Relaxed structures: ZrTaB4

In ZrTaB4, one Zr atom in 4 was replaced by Mo, Hf or W. All runs used one cell of 24 atoms, in which the atoms and the lattice relaxed.

Mo substituting for Zr in ZrTaB4 (P6/mmm), 1 in 4, relaxed in PBEsol (VASP):
{"group": "P6/mmm", "cell": {"a": 6.21, "c": 6.718}, "sites": [["B", "4h", "1/3", "2/3", 0.2431], ["B", "12o", 0.1658, 0.3316, 0.2438], ["Mo", "1b", 0, 0, 0.5], ["Ta", "1a", 0, 0, 0], ["Ta", "3f", 0, 0.5, 0], ["Zr", "3g", 0, 0.5, 0.5]]}

Hf substituting for Zr in ZrTaB4 (P6/mmm), 1 in 4, relaxed in PBEsol (VASP):
{"group": "P6/mmm", "cell": {"a": 6.233, "c": 6.765}, "sites": [["B", "4h", "1/3", "2/3", 0.2413], ["B", "12o", 0.1663, 0.3326, 0.2419], ["Hf", "1b", 0, 0, 0.5], ["Ta", "1a", 0, 0, 0], ["Ta", "3f", 0, 0.5, 0], ["Zr", "3g", 0, 0.5, 0.5]]}

W substituting for Zr in ZrTaB4 (P6/mmm), 1 in 4, relaxed in PBEsol (VASP):
{"group": "P6/mmm", "cell": {"a": 6.211, "c": 6.711}, "sites": [["B", "4h", "1/3", "2/3", 0.2436], ["B", "12o", 0.1657, 0.3314, 0.2442], ["Ta", "1a", 0, 0, 0], ["Ta", "3f", 0, 0.5, 0], ["W", "1b", 0, 0, 0.5], ["Zr", "3g", 0, 0.5, 0.5]]}
